Crystal record: InNi7O12 (Im-3)

InNi7O12 was derived from LuNi7O12 (Im-3) by replacing Lu by In.

Structure relaxed by r2SCAN in the program VASP. Relaxed separately: PBEsol (VASP) and the machine-learned potential CHGNet 0.3.0.

Computing times, on virtual CPUs of a shared Intel Xeon server
Method | k-points | One run
r2SCAN (VASP) | 7×7×7 | not given
PBEsol (VASP) | 7×7×7 | not given
CHGNet 0.3.0 | n/a | under 1 s on 1 CPU
PBEsol+DMFT (w2dynamics) | 8×8×8 | 18 min on 8 CPUs
One run is the wall time to compute the 20-atom cell from scratch, at fixed geometry with those k-points, plus any analysis of its bands, orbitals and charges, which differs between methods. DMFT's k-points and times are for primitive cells, which can have fewer atoms, and one run covers its bands and all the iterations of its loop.

A machine-learned potential finds that this structure, once disturbed, distorts and gains at least 32 meV per atom. r2SCAN tends to overstate a metal's moments. r2SCAN often misses the gap of magnetic compounds like this one. The density of states is a broadened average over interpolated bands, and can be 20% or more from the value at the Fermi level itself. The spins were started parallel, and another order may lie lower.

The crystal is cubic (Im-3). Its primitive cell in fractional coordinates:
a, b, c = 6.174, 6.174, 6.174 Å; α, β, γ = 109.47°, 109.47°, 109.47°
O 0.1738 0.6933 0.8671
O 0.8262 0.3067 0.1329
O 0.8262 0.6933 0.5195
O 0.1738 0.3067 0.4805
O 0.3067 0.1329 0.8262
O 0.6933 0.8671 0.1738
O 0.3067 0.4805 0.1738
O 0.6933 0.5195 0.8262
O 0.4805 0.1738 0.3067
O 0.5195 0.8262 0.6933
O 0.1329 0.8262 0.3067
O 0.8671 0.1738 0.6933
Ni 0.5 0.5 0
Ni 0.5 0 0.5
Ni 0 0.5 0.5
Ni 0.5 0 0
Ni 0.5 0.5 0.5
Ni 0 0.5 0
Ni 0 0 0.5
In 0 0 0

At 0 K, CHGNet 0.3.0 finds it unstable, with imaginary vibration at the zone centre (down to 111i cm⁻¹).

Method | Formation energy (eV/atom) | Spin moment per atom (μB) | Volume per atom (Å³) | Density of states within 0.4 eV of E_F (states/eV per atom)
r2SCAN | −1.082 | 0.33 | 9.06 | 0.33
PBEsol | n/a | 0.01 | n/a | 0.71
CHGNet 0.3.0 | n/a | n/a | 9.56 | n/a

It has no band gap in r2SCAN, and the states at the Fermi level are mainly Ni d and O p. Dynamical mean-field theory (PBEsol+DMFT in w2dynamics; U = 8.9 eV and J = 0.93 eV on Ni d; a static U of 8 eV on O p; no 4f states) describes the paramagnet at 600 K. Such results depend on U and J, and some true Mott insulators stay metals. The paramagnet is a metal whose carriers scatter off the localised d electrons of Ni, so no mass enhancement is given. It has unscreened d moments of up to 1.1 μB. These are doubtful, since the loop parted the Ni sites' d counts by 0.5 electrons, which may be an artefact of its fixed density.